Relaxed structures: Li2TaSbN4

Films of Li2TaSbN4 with (010) faces were cut to different thicknesses. Each has the bulk's composition, and bare surfaces. Indices refer to the conventional cell of the ordered crystal (C2/m). The in-plane lattice was held at the bulk's, and all atoms relaxed.

The (010) surface of Li2TaSbN4 (C2/m), 4.6 Å film, relaxed in LDA (VASP):
24
Lattice="5.4188 0.0002 0 -1.6311 10.0621 0 0 0 16.0708" pbc="T T F"
N 4.425 0.999 6.472
Sb -0.816 5.031 6.489
N -0.637 9.063 6.472
Ta 2.709 0 6.628
N 2.762 3.771 6.748
N 1.026 6.292 6.748
Li 0.991 2.592 6.757
Li 2.797 7.471 6.757
Sb 0 0 8.035
N 1.948 1.132 8.035
Li 3.748 2.452 8.035
N 0.055 3.865 8.035
Ta 1.894 5.031 8.035
N 3.733 6.197 8.035
Li 0.04 7.61 8.035
N 1.84 8.931 8.035
Li 0.991 2.592 9.314
N 2.762 3.771 9.322
N 1.026 6.292 9.322
Li 2.797 7.471 9.314
Ta 2.709 0 9.442
N 4.425 0.999 9.599
Sb -0.816 5.031 9.582
N -0.637 9.063 9.599

The (010) surface of Li2TaSbN4 (C2/m), 6.1 Å film, relaxed in LDA (VASP):
32
Lattice="5.4188 0.0002 0 -1.6311 10.0621 0 0 0 17.6062" pbc="T T F"
N 2.882 3.844 6.388
Sb -0.816 5.031 6.387
N 0.906 6.219 6.388
N 4.384 1.075 6.658
N -0.596 8.987 6.658
Li 0.6 2.345 6.832
Li 3.188 7.718 6.832
Ta 2.709 0 6.951
Ta 1.894 5.031 7.542
Li 3.465 2.544 7.927
N 0.127 3.945 7.9
N 3.661 6.117 7.9
Li 0.323 7.518 7.927
Sb 0 0 8.083
N 1.842 1.196 8.177
N 1.946 8.866 8.177
N 2.761 3.835 9.429
N 1.026 6.227 9.429
Sb -0.816 5.031 9.524
N 4.476 1.086 9.706
Li 1.138 2.487 9.679
Li 2.65 7.576 9.679
N -0.689 8.976 9.706
Ta 2.709 0 10.064
Ta 1.894 5.031 10.655
Li 4.004 2.687 10.774
Li -0.216 7.376 10.774
N 0.219 3.956 10.948
N 3.568 6.106 10.948
Sb 0 0 11.219
N 1.721 1.187 11.218
N 2.066 8.875 11.218

The (010) surface of Li2TaSbN4 (C2/m), 7.7 Å film, relaxed in LDA (VASP):
40
Lattice="5.4188 0.0002 0 -1.6311 10.0621 0 0 0 19.1416" pbc="T T F"
N 4.394 1.045 6.47
Sb -0.816 5.031 6.454
N -0.606 9.017 6.47
Ta 2.709 0 6.691
N 2.733 3.807 6.685
N 1.055 6.255 6.685
Li 1.03 2.59 6.8
Li 2.757 7.473 6.8
Sb 0 0 7.922
Ta 1.894 5.031 7.927
N 1.92 1.15 8.039
Li 3.696 2.541 8.031
N 0.073 3.885 8.015
N 3.715 6.177 8.015
Li 0.092 7.522 8.031
N 1.868 8.912 8.039
Ta 2.709 0 9.571
N 4.541 1.057 9.571
Li 1.042 2.557 9.571
N 2.795 3.907 9.571
Sb -0.816 5.031 9.571
N 0.992 6.155 9.571
Li 2.746 7.506 9.571
N -0.754 9.006 9.571
N 1.92 1.15 11.102
Li 3.696 2.541 11.111
N 0.073 3.885 11.127
N 3.715 6.177 11.127
Li 0.092 7.522 11.111
N 1.868 8.912 11.102
Sb 0 0 11.22
Ta 1.894 5.031 11.214
Li 1.03 2.59 12.342
Li 2.757 7.473 12.342
Ta 2.709 0 12.45
N 2.733 3.807 12.456
N 1.055 6.255 12.456
N 4.394 1.045 12.672
Sb -0.816 5.031 12.688
N -0.606 9.017 12.672
